Relaxed structures: Pt2Si3

One point defect at a time was put into Pt2Si3: Si vacancy (4-fold site); Pt-on-Si antisite (4-fold site). The perfect cell has 30 atoms. Its lattice was held, and the atoms relaxed.

A neutral Si vacancy (4-fold site) in Pt2Si3 (P63/mmc), 30-atom cell, relaxed in PBE (VASP):
{"group": "P31m", "cell": {"a": 6.822, "c": 12.092}, "sites": [["Pt", "1a", 0, 0, 0.1315], ["Pt", "1a", 0, 0, 0.3535], ["Pt", "2b", "1/3", "2/3", 0.1391], ["Pt", "2b", "1/3", "2/3", 0.3649], ["Pt", "3c", 0, 0.3382, 0.6385], ["Pt", "3c", 0, 0.339, 0.8626], ["Si", "1a", 0, 0, 0.9299], ["Si", "2b", "1/3", "2/3", 0.5649], ["Si", "2b", "1/3", "2/3", 0.9352], ["Si", "3c", 0, 0.3175, 0.44], ["Si", "3c", 0, 0.334, 0.0643], ["Si", "3c", 0, 0.664, 0.2541], ["Si", "3c", 0, 0.6686, 0.7442]]}

A neutral Pt-on-Si antisite (4-fold site) in Pt2Si3 (P63/mmc), 30-atom cell, relaxed in PBE (VASP):
{"group": "P31m", "cell": {"a": 6.822, "c": 12.092}, "sites": [["Pt", "1a", 0, 0, 0.141], ["Pt", "1a", 0, 0, 0.36], ["Pt", "1a", 0, 0, 0.5954], ["Pt", "2b", "1/3", "2/3", 0.1351], ["Pt", "2b", "1/3", "2/3", 0.3592], ["Pt", "3c", 0, 0.3144, 0.8642], ["Pt", "3c", 0, 0.4046, 0.6455], ["Si", "1a", 0, 0, 0.9454], ["Si", "2b", "1/3", "2/3", 0.5534], ["Si", "2b", "1/3", "2/3", 0.9288], ["Si", "3c", 0, 0.3229, 0.4426], ["Si", "3c", 0, 0.3347, 0.0642], ["Si", "3c", 0, 0.6636, 0.2531], ["Si", "3c", 0, 0.727, 0.7321]]}
